Relaxed structures: Nb2RhCo2

One point defect at a time was put into Nb2RhCo2: Co vacancy; Nb-on-Rh antisite. The perfect cell has 30 atoms. Its lattice was held, and the atoms relaxed.

Nb2RhCo2 (P4/mbm), relaxed in PBEsol:
{"group": "P4/mbm", "cell": {"a": 6.742, "c": 3.001}, "sites": [["Co", "4h", 0.1278, 0.3722, 0.5], ["Nb", "4g", 0.1745, 0.6745, 0], ["Rh", "2b", 0, 0, 0.5]]}

A neutral Co vacancy in Nb2RhCo2 (P4/mbm), 30-atom cell, relaxed in r2SCAN:
{"group": "Amm2", "cell": {"a": 9.007, "b": 9.608, "c": 9.608}, "sites": [["Co", "2a", 0, 0, 0.1141], ["Co", "4c", 0.3372, 0, 0.1288], ["Co", "4c", 0.3469, 0, 0.8734], ["Co", "4d", 0, 0.1289, 0.5029], ["Co", "8f", 0.3161, 0.1265, 0.5035], ["Nb", "2b", 0.5, 0, 0.3304], ["Nb", "2b", 0.5, 0, 0.6677], ["Nb", "4c", 0.1648, 0, 0.3239], ["Nb", "4c", 0.1651, 0, 0.6875], ["Nb", "4e", 0.5, 0.1833, 0.0034], ["Nb", "8f", 0.1668, 0.1676, 0.9886], ["Rh", "4d", 0, 0.2449, 0.7522], ["Rh", "8f", 0.3315, 0.2494, 0.2508]]}

A neutral Co vacancy in Nb2RhCo2 (P4/mbm), 30-atom cell, relaxed in PBEsol:
{"group": "Amm2", "cell": {"a": 9.004, "b": 9.534, "c": 9.534}, "sites": [["Co", "2a", 0, 0, 0.1137], ["Co", "4c", 0.341, 0, 0.1285], ["Co", "4c", 0.3489, 0, 0.8735], ["Co", "4d", 0, 0.1288, 0.5026], ["Co", "8f", 0.3129, 0.1264, 0.504], ["Nb", "2b", 0.5, 0, 0.3332], ["Nb", "2b", 0.5, 0, 0.6652], ["Nb", "4c", 0.164, 0, 0.6889], ["Nb", "4c", 0.1646, 0, 0.3221], ["Nb", "4e", 0.5, 0.1868, 0.0033], ["Nb", "8f", 0.1666, 0.1667, 0.9887], ["Rh", "4d", 0, 0.2457, 0.7516], ["Rh", "8f", 0.3316, 0.2494, 0.251]]}

A neutral Nb-on-Rh antisite in Nb2RhCo2 (P4/mbm), 30-atom cell, relaxed in r2SCAN:
{"group": "P4/m", "cell": {"a": 6.794, "c": 9.007}, "sites": [["Co", "4j", 0.1217, 0.3638, 0], ["Co", "8l", 0.1245, 0.3656, 0.335], ["Nb", "1a", 0, 0, 0], ["Nb", "4k", 0.1741, 0.6734, 0.5], ["Nb", "8l", 0.1858, 0.6574, 0.1695], ["Rh", "1c", 0.5, 0.5, 0], ["Rh", "2g", 0, 0, 0.3005], ["Rh", "2h", 0.5, 0.5, 0.3358]]}

A neutral Nb-on-Rh antisite in Nb2RhCo2 (P4/mbm), 30-atom cell, relaxed in PBEsol:
{"group": "P4/m", "cell": {"a": 6.742, "c": 9.004}, "sites": [["Co", "4j", 0.1219, 0.3642, 0], ["Co", "8l", 0.1243, 0.366, 0.3351], ["Nb", "1a", 0, 0, 0], ["Nb", "4k", 0.1733, 0.6746, 0.5], ["Nb", "8l", 0.1854, 0.658, 0.1698], ["Rh", "1c", 0.5, 0.5, 0], ["Rh", "2g", 0, 0, 0.3038], ["Rh", "2h", 0.5, 0.5, 0.3361]]}
